Relaxed structures: HfTiO4

In HfTiO4, every Ti atom was replaced by V, Zr or Sn. Each began in the structure of HfTiO4, and the atoms and the lattice relaxed within its symmetry.

HfTiO4 (P4/mmm), unstable to distortion according to a learned potential, relaxed in r2SCAN (VASP):
{"group": "P4/mmm", "cell": {"a": 3.484, "c": 4.926}, "sites": [["Hf", "1a", 0, 0, 0], ["O", "4i", 0, 0.5, 0.2569], ["Ti", "1d", 0.5, 0.5, 0.5]]}

HfVO4 (P4/mmm), spin-polarized, unstable to distortion according to a learned potential, relaxed in r2SCAN (VASP):
{"group": "P4/mmm", "cell": {"a": 3.464, "c": 4.878}, "sites": [["Hf", "1a", 0, 0, 0], ["O", "4i", 0, 0.5, 0.2605], ["V", "1d", 0.5, 0.5, 0.5]]}

HfZrO4 (P4/mmm), unstable to distortion according to a learned potential, relaxed in r2SCAN (VASP):
{"group": "P4/mmm", "cell": {"a": 3.58, "c": 5.064}, "sites": [["Hf", "1a", 0, 0, 0], ["O", "4i", 0, 0.5, 0.2475], ["Zr", "1d", 0.5, 0.5, 0.5]]}

HfSnO4 (P4/mmm), unstable to distortion according to a learned potential, relaxed in r2SCAN (VASP):
{"group": "P4/mmm", "cell": {"a": 3.578, "c": 5.06}, "sites": [["Hf", "1a", 0, 0, 0], ["O", "4i", 0, 0.5, 0.2489], ["Sn", "1d", 0.5, 0.5, 0.5]]}

HfSnO4 (P4/mmm), held on the lattice of HfTiO4, relaxed in r2SCAN (VASP):
{"group": "P4/mmm", "cell": {"a": 3.484, "c": 4.926}, "sites": [["Hf", "1a", 0, 0, 0], ["O", "4i", 0, 0.5, 0.2499], ["Sn", "1d", 0.5, 0.5, 0.5]]}

HfSnO4 (P4/mmm), held on the lattice of HfTiO4, relaxed in PBEsol (VASP):
{"group": "P4/mmm", "cell": {"a": 3.472, "c": 4.911}, "sites": [["Hf", "1a", 0, 0, 0], ["O", "4i", 0, 0.5, 0.2494], ["Sn", "1d", 0.5, 0.5, 0.5]]}
